Computed properties of CuHfO3 (R3c)

This crystal was modelled from ZnGeO3 (R3c) by replacing Ge by Hf, then replacing Zn by Cu.

Method
The geometry is from r2SCAN (our DFT code, 500 eV cutoff) under symmetry constraints. Values from PBEsol (our DFT code) follow a separate relaxation.

Computing times, on virtual CPUs of a shared AMD EPYC server
Method | k-points | One run
r2SCAN (our DFT code) | 7×7×7 | 92 s on 2 CPUs
PBEsol (our DFT code) | 7×7×7 | 97 s on 1 CPU
mBEEF (VASP) | 7×7×7 | not given
r2SCAN+rVV10 (our DFT code) | 7×7×7 | 90 s on 1 CPU
One run is the wall time to compute the 10-atom cell from scratch, at fixed geometry with those k-points, plus any analysis of its bands, orbitals and charges, which differs between methods.

A machine-learned potential finds that this structure, once disturbed, distorts and gains at least 12 meV per atom. r2SCAN often misses the gap of magnetic compounds like this one. The density of states is a broadened average over interpolated bands, and can be 20% or more from the value at the Fermi level itself. Bulk CuHfO3 was computed with parallel spins. At its relaxed geometry under PBEsol, the lower of two antiparallel starts ends within 15 meV per magnetic atom, so the true order is left open.

Structure
The crystal is trigonal (R3c). Its primitive cell in fractional coordinates:
a, b, c = 5.662, 5.662, 5.662 Å; α, β, γ = 54.88°, 54.88°, 54.88°
O 0.07 0.3805 0.6807
O 0.3805 0.6807 0.07
O 0.6807 0.07 0.3805
O 0.1807 0.8805 0.57
O 0.57 0.1807 0.8805
O 0.8805 0.57 0.1807
Cu 0.9802 0.9802 0.9802
Cu 0.4802 0.4802 0.4802
Hf 0.7765 0.7765 0.7765
Hf 0.2765 0.2765 0.2765

Stability
At 0 K, r2SCAN finds it unstable, with imaginary vibration at the zone centre (down to 359i cm⁻¹).

Properties
Property | r2SCAN | PBEsol
Formation energy (eV/atom) | −2.424 | −2.214
Spin moment per atom (μB) | 0.20 | 0.19
Volume per atom (Å³) | 11.31 | 11.21
Density of states within 0.4 eV of E_F (states/eV per atom) | 0.33 | 0.47

It has no band gap in r2SCAN, and the states at the Fermi level are mainly Cu d and O p. The hybrid HSE06 in our DFT code has no result, as its electronic state failed the program's own checks. The hybrid HSE06 in the program VASP has no result, as it failed a test of convergence.